Computed properties of Cd3Hg2ZnTe6 (P3m1)

The starting structure is that of CdTe (P6_3mc), with 1/3 of the Cd replaced by Hg and 1/6 of the Cd replaced by Zn in one ordered arrangement.

Method
Structure relaxed by PBE in a DFT program. Relaxed separately: the machine-learned potential PET-OMat-S and r2SCAN.

Computing times, on virtual CPUs of a shared Intel Xeon (Granite Rapids) server
Method | k-points | One run
PBE | 6×6×1 | 66 s on 2 CPUs
r2SCAN | 6×6×1 | 36 s on 2 CPUs
HSE06+D3(BJ) | 4×4×1 | 3.3 min on 4 CPUs
PET-OMat-S | n/a | under 1 s on 1 CPU
One run is the wall time to compute the 12-atom cell from scratch, at fixed geometry with those k-points, plus any analysis of its bands, orbitals and charges, which differs between methods.

Structure
The crystal is trigonal (P3m1). Its primitive cell in POSCAR format:
Cd3Hg2ZnTe6
1.0
4.6281 0 0
-2.314 4.008 0
0 0 22.8577
Zn Cd Te Hg
1 3 6 2
Direct
0.3333 0.6667 0.9997
0.6667 0.3333 0.1613
0.6667 0.3333 0.5004
0.3333 0.6667 0.6695
0.3333 0.6667 0.1175
0.6667 0.3333 0.2867
0.3333 0.6667 0.4569
0.6667 0.3333 0.6259
0.3333 0.6667 0.7949
0.6667 0.3333 0.9658
0.3333 0.6667 0.3313
0.6667 0.3333 0.84

Zn has 4 Te at 2.69 to 2.78 Å; Cd has 4 Te at 2.85 to 2.87 Å; Hg has 4 Te at 2.86 to 2.88 Å.

Properties
Property | PBE | PET-OMat-S | r2SCAN
Formation energy (eV/atom) | −0.343 | −0.349 | −0.423
Bulk modulus (GPa) | 34 | 34 | n/a
Shear modulus (GPa) | 12 | 14 | n/a

Stability
At 0 K, PBE finds no imaginary vibration at the zone centre.